Relaxed structures from a DFT study of Fe on Al's site in Al2O3 (R-3c); neutral

They can include metastable forms, forms that only their symmetry keeps from distorting, and reference structures, such as a clean host or a free molecule. Many lattices were held, and may come from another functional.

A supercell with the defect (31 Al, 1 Fe and 48 O atoms, net moment 5 μB), relaxed in r2SCAN:
80
Lattice="-4.7539 -8.2341 0 -9.5079 0 0 -4.7539 -2.7447 -8.6536" pbc="T T T"
Al -14.262 -8.234 -8.411
Al -9.515 -8.21 -8.429
Al -11.861 -4.122 -8.429
Al -7.148 -4.135 -8.428
O -13.357 -9.599 -7.569
O -8.541 -9.529 -7.594
O -15.896 -8.335 -7.569
O -11.155 -8.349 -7.569
O -13.533 -6.767 -7.569
O -8.777 -6.741 -7.576
O -10.959 -5.496 -7.576
O -6.207 -5.486 -7.569
O -13.489 -4.307 -7.593
O -8.788 -4.228 -7.575
O -11.162 -2.631 -7.569
O -6.493 -2.63 -7.595
Fe -4.754 -2.745 -6.81
Al -11.884 -6.863 -6.73
Al -7.13 -6.861 -6.73
Al -9.509 -2.745 -6.73
Al -9.508 -5.489 -6.25
Al -16.626 -9.598 -6.242
Al -11.898 -9.599 -6.242
Al -14.261 -5.505 -6.241
O -14.983 -9.718 -5.403
O -10.275 -9.696 -5.361
O -12.618 -8.118 -5.404
O -7.861 -8.121 -5.407
O -15.185 -6.869 -5.403
O -10.429 -6.86 -5.408
O -12.609 -5.602 -5.406
O -7.86 -5.603 -5.408
O -5.483 -4.052 -5.362
O -10.235 -4.007 -5.409
O -12.766 -2.722 -5.362
O -8.053 -2.748 -5.407
Al -14.262 -8.234 -4.561
Al -9.508 -8.227 -4.56
Al -11.878 -4.121 -4.56
Al -7.137 -4.122 -4.56
Al -11.886 -6.861 -4.086
Al -7.131 -6.863 -4.086
Al -9.507 -2.744 -4.086
Al -4.754 -2.745 -4.102
O -10.97 -8.225 -3.232
O -6.209 -8.235 -3.243
O -13.534 -6.972 -3.242
O -8.781 -6.97 -3.247
O -11.154 -5.377 -3.247
O -6.408 -5.386 -3.232
O -8.588 -4.12 -3.247
O -3.829 -4.114 -3.243
O -11.145 -2.855 -3.232
O -6.402 -2.86 -3.242
O -8.78 -1.259 -3.243
O -4.03 -1.258 -3.243
Al -9.508 -5.489 -2.404
Al -4.75 -5.488 -2.41
Al -7.131 -1.377 -2.41
Al -2.38 -1.37 -2.41
Al -14.262 -8.234 -1.92
Al -9.512 -8.235 -1.928
Al -11.884 -4.114 -1.928
Al -7.129 -4.12 -1.928
O -12.614 -8.346 -1.071
O -7.866 -8.348 -1.095
O -10.234 -6.751 -1.084
O -5.483 -6.754 -1.072
O -12.803 -5.483 -1.095
O -8.054 -5.488 -1.083
O -10.236 -4.233 -1.083
O -5.481 -4.229 -1.082
O -7.855 -2.64 -1.095
O -3.107 -2.634 -1.083
O -10.426 -1.371 -1.071
O -5.674 -1.374 -1.082
Al -7.147 -6.86 -0.248
Al -11.875 -6.848 -0.248
Al -9.501 -2.76 -0.248
Al -4.754 -2.745 -0.24

A supercell with the defect (63 Al, 1 Fe and 96 O atoms, net moment 5 μB), relaxed in r2SCAN:
160
Lattice="9.5079 -5.4894 -4.3268 0 10.9788 -4.3268 9.5079 5.4894 4.3268" pbc="T T T"
Fe 9.508 5.489 -6.809
Al 9.508 2.73 -6.242
Al 7.118 6.869 -6.242
Al 11.897 6.869 -6.242
O 8.779 -1.48 -5.41
O 8.584 1.365 -5.407
O 11.161 2.633 -5.409
O 8.779 4.183 -5.361
O 6.207 5.486 -5.409
O 11.004 5.512 -5.36
O 4.026 6.749 -5.409
O 8.74 6.774 -5.36
O 13.541 6.751 -5.407
O 11.155 8.349 -5.409
O 6.398 8.352 -5.407
Al 9.51 0.005 -4.566
Al 7.124 4.112 -4.556
Al 11.892 4.113 -4.556
Al 4.757 8.229 -4.566
Al 9.507 8.242 -4.556
Al 14.256 8.233 -4.566
Al 9.499 -2.719 -4.102
Al 7.129 1.37 -4.084
Al 11.886 1.372 -4.089
Al 4.753 5.489 -4.089
Al 9.508 5.489 -4.097
Al 14.264 5.489 -4.084
Al 2.403 9.601 -4.102
Al 7.13 9.609 -4.084
Al 11.884 9.607 -4.089
Al 16.621 9.586 -4.102
O 10.476 -4.039 -3.268
O 0.772 9.415 -3.268
O 17.276 11.092 -3.268
O 7.859 -2.859 -3.243
O 5.482 -1.259 -3.246
O 10.236 -1.251 -3.249
O 8.051 -0.001 -3.245
O 12.805 0.001 -3.247
O 5.481 1.261 -3.245
O 10.235 1.266 -3.247
O 7.852 2.848 -3.232
O 3.107 2.856 -3.248
O 12.614 2.854 -3.245
O 5.672 4.117 -3.245
O 10.433 4.119 -3.237
O 15.183 4.116 -3.245
O 3.106 5.378 -3.247
O 7.858 5.374 -3.237
O 12.624 5.376 -3.232
O 5.486 6.971 -3.247
O 10.232 6.976 -3.237
O 14.991 6.973 -3.245
O 3.306 8.229 -3.249
O 8.048 8.244 -3.232
O 12.802 8.231 -3.247
O 17.562 8.235 -3.243
O 5.481 9.496 -3.245
O 10.237 9.497 -3.245
O 14.981 9.49 -3.249
O 3.103 11.091 -3.243
O 7.86 11.091 -3.245
O 12.612 11.089 -3.247
Al 7.131 -1.371 -2.402
Al 11.885 -1.371 -2.406
Al 4.754 2.746 -2.404
Al 9.507 2.748 -2.404
Al 14.261 2.744 -2.404
Al 2.378 6.861 -2.406
Al 7.134 6.861 -2.404
Al 11.882 6.86 -2.404
Al 16.638 6.861 -2.402
Al 4.755 10.978 -2.402
Al 9.509 10.978 -2.404
Al 14.261 10.978 -2.406
Al 4.756 0 -1.926
Al 9.507 0.003 -1.923
Al 14.257 0 -1.929
Al 2.38 4.121 -1.929
Al 7.133 4.118 -1.92
Al 11.883 4.118 -1.92
Al 16.637 4.119 -1.926
Al 4.757 8.233 -1.923
Al 9.507 8.232 -1.92
Al 14.26 8.232 -1.923
Al 7.13 12.349 -1.926
Al 11.887 12.347 -1.929
O 3.837 -1.373 -1.083
O 8.587 -1.368 -1.08
O 13.34 -1.372 -1.082
O 1.648 -0.109 -1.073
O 6.402 -0.109 -1.082
O 11.156 -0.11 -1.084
O 15.902 -0.113 -1.096
O 4.03 1.484 -1.084
O 8.78 1.484 -1.08
O 13.531 1.484 -1.086
O 18.286 1.482 -1.074
O 6.211 2.746 -1.079
O 10.964 2.745 -1.08
O 15.715 2.748 -1.084
O 1.459 2.753 -1.096
O 4.027 4.007 -1.086
O 8.78 4.006 -1.077
O 13.532 4.006 -1.079
O 1.65 5.601 -1.082
O 6.403 5.601 -1.08
O 11.157 5.601 -1.077
O 15.909 5.599 -1.082
O 3.835 6.861 -1.084
O 8.587 6.862 -1.077
O 13.34 6.862 -1.08
O 6.403 8.122 -1.08
O 11.156 8.123 -1.08
O 15.907 8.121 -1.08
O 4.029 9.716 -1.08
O 8.78 9.716 -1.079
O 13.532 9.717 -1.084
O 6.212 10.978 -1.082
O 10.964 10.977 -1.086
O 8.778 12.236 -1.084
O 6.4 13.832 -1.083
O 11.162 13.828 -1.096
O 8.589 15.095 -1.074
Al 2.389 1.388 -0.248
Al 7.132 1.372 -0.241
Al 11.884 1.372 -0.243
Al 16.619 1.375 -0.248
Al 4.754 5.49 -0.243
Al 9.508 5.489 -0.239
Al 14.261 5.491 -0.241
Al 7.13 9.605 -0.241
Al 11.885 9.606 -0.243
Al 9.515 13.705 -0.248
Al 4.763 2.748 0.239
Al 9.508 2.744 0.24
Al 14.254 2.751 0.239
Al 7.13 6.862 0.24
Al 11.885 6.862 0.24
Al 9.506 10.969 0.239
O 5.677 1.371 1.081
O 10.427 1.37 1.079
O 15.164 1.385 1.083
O 3.126 2.643 1.083
O 7.86 2.635 1.084
O 12.61 2.634 1.077
O 5.484 4.23 1.077
O 10.234 4.228 1.084
O 8.053 5.491 1.084
O 12.804 5.489 1.084
O 10.237 6.749 1.084
O 5.481 6.753 1.079
O 7.86 8.344 1.084
O 10.429 9.603 1.077
O 7.857 10.867 1.081
O 10.234 12.44 1.083
Al 7.13 4.12 1.918
Al 11.882 4.114 1.918
Al 9.511 8.233 1.918
Al 9.508 5.489 2.405

A supercell with the defect (31 Al, 1 Fe and 48 O atoms, net moment 5 μB), relaxed in HSE06:
80
Lattice="-4.7509 -8.2288 0 -9.5018 0 0 -4.7509 -2.7429 -8.6486" pbc="T T T"
Al -14.253 -8.229 -8.406
Al -9.508 -8.205 -8.423
Al -11.854 -4.121 -8.423
Al -7.144 -4.131 -8.423
O -13.348 -9.593 -7.565
O -8.536 -9.525 -7.591
O -15.886 -8.329 -7.564
O -11.148 -8.343 -7.565
O -13.524 -6.762 -7.565
O -8.772 -6.736 -7.572
O -10.952 -5.493 -7.572
O -6.203 -5.482 -7.566
O -13.482 -4.303 -7.59
O -8.783 -4.226 -7.571
O -11.155 -2.629 -7.566
O -6.487 -2.628 -7.591
Fe -4.751 -2.743 -6.798
Al -11.876 -6.858 -6.728
Al -7.127 -6.856 -6.728
Al -9.503 -2.744 -6.728
Al -16.613 -9.59 -6.238
Al -11.894 -9.592 -6.238
Al -14.252 -5.504 -6.238
Al -9.502 -5.486 -6.246
O -14.973 -9.712 -5.401
O -10.268 -9.691 -5.362
O -12.61 -8.113 -5.401
O -7.856 -8.115 -5.404
O -15.176 -6.865 -5.4
O -10.422 -6.856 -5.406
O -12.601 -5.599 -5.403
O -7.855 -5.6 -5.406
O -10.229 -4.005 -5.406
O -5.479 -4.048 -5.363
O -12.76 -2.721 -5.363
O -8.049 -2.746 -5.404
Al -14.253 -8.229 -4.56
Al -9.503 -8.222 -4.559
Al -11.871 -4.117 -4.559
Al -7.132 -4.119 -4.559
Al -11.878 -6.856 -4.083
Al -7.127 -6.859 -4.083
Al -9.501 -2.743 -4.083
Al -4.751 -2.743 -4.093
O -10.963 -8.22 -3.231
O -6.206 -8.229 -3.241
O -13.526 -6.968 -3.241
O -8.776 -6.965 -3.245
O -11.147 -5.372 -3.246
O -6.404 -5.382 -3.232
O -8.583 -4.117 -3.246
O -3.827 -4.111 -3.241
O -11.139 -2.853 -3.231
O -6.398 -2.859 -3.241
O -8.775 -1.258 -3.241
O -4.028 -1.257 -3.241
Al -9.502 -5.486 -2.404
Al -4.747 -5.485 -2.409
Al -7.127 -1.376 -2.409
Al -2.379 -1.369 -2.409
Al -14.253 -8.229 -1.918
Al -9.506 -8.229 -1.926
Al -11.876 -4.111 -1.926
Al -7.125 -4.118 -1.926
O -12.607 -8.341 -1.072
O -7.862 -8.343 -1.095
O -10.228 -6.746 -1.083
O -5.479 -6.749 -1.073
O -12.795 -5.479 -1.095
O -8.049 -5.485 -1.083
O -10.229 -4.229 -1.083
O -5.477 -4.226 -1.082
O -7.85 -2.639 -1.096
O -3.105 -2.632 -1.083
O -10.42 -1.37 -1.072
O -5.671 -1.373 -1.082
Al -7.142 -6.857 -0.249
Al -11.869 -6.844 -0.249
Al -9.494 -2.757 -0.249
Al -4.751 -2.743 -0.241

A supercell with the defect (31 Al, 1 Fe and 48 O atoms, net moment 5 μB), relaxed in PBEsol:
80
Lattice="-4.7727 -8.2666 0 -9.5455 0 0 -4.7727 -2.7555 -8.6721" pbc="T T T"
Al -14.319 -8.266 -8.426
Al -9.555 -8.243 -8.444
Al -7.175 -4.152 -8.444
Al -11.907 -4.137 -8.444
O -13.406 -9.637 -7.586
O -8.576 -9.569 -7.607
O -15.961 -8.37 -7.585
O -11.201 -8.383 -7.586
O -13.589 -6.79 -7.586
O -8.813 -6.766 -7.593
O -11.001 -5.517 -7.593
O -6.229 -5.508 -7.586
O -13.544 -4.322 -7.606
O -8.823 -4.247 -7.592
O -11.207 -2.639 -7.586
O -6.517 -2.64 -7.608
Fe -4.773 -2.756 -6.841
Al -11.932 -6.889 -6.748
Al -7.159 -6.889 -6.748
Al -9.546 -2.755 -6.748
Al -16.694 -9.64 -6.251
Al -11.941 -9.637 -6.251
Al -14.32 -5.523 -6.251
Al -9.546 -5.511 -6.261
O -15.041 -9.759 -5.416
O -10.315 -9.736 -5.372
O -7.891 -8.152 -5.42
O -12.667 -8.149 -5.416
O -15.247 -6.896 -5.416
O -10.472 -6.887 -5.42
O -12.659 -5.626 -5.419
O -7.89 -5.628 -5.42
O -5.504 -4.066 -5.373
O -10.275 -4.022 -5.421
O -8.087 -2.758 -5.419
O -12.819 -2.733 -5.373
Al -14.318 -8.267 -4.575
Al -9.546 -8.26 -4.573
Al -11.926 -4.137 -4.573
Al -7.165 -4.138 -4.573
Al -11.933 -6.888 -4.092
Al -7.16 -6.89 -4.092
Al -9.544 -2.755 -4.092
Al -4.773 -2.755 -4.117
O -6.232 -8.268 -3.25
O -8.816 -6.999 -3.254
O -11.2 -5.396 -3.254
O -8.621 -4.135 -3.255
O -3.843 -4.13 -3.25
O -4.048 -1.261 -3.25
O -11.011 -8.257 -3.239
O -13.589 -7.001 -3.249
O -6.436 -5.406 -3.239
O -11.19 -2.868 -3.238
O -6.428 -2.873 -3.249
O -8.816 -1.261 -3.25
Al -9.546 -5.511 -2.413
Al -4.77 -5.509 -2.419
Al -7.159 -1.382 -2.419
Al -2.39 -1.376 -2.419
Al -14.318 -8.267 -1.92
Al -9.549 -8.268 -1.93
Al -11.932 -4.13 -1.93
Al -7.157 -4.135 -1.93
O -12.663 -8.38 -1.073
O -7.895 -8.383 -1.096
O -10.272 -6.776 -1.087
O -5.504 -6.779 -1.074
O -12.856 -5.506 -1.096
O -8.088 -5.508 -1.086
O -10.277 -4.252 -1.086
O -5.502 -4.247 -1.085
O -7.886 -2.648 -1.097
O -3.119 -2.644 -1.086
O -10.469 -1.377 -1.073
O -5.698 -1.379 -1.085
Al -11.92 -6.876 -0.252
Al -7.177 -6.886 -0.252
Al -9.54 -2.773 -0.252
Al -4.773 -2.756 -0.245
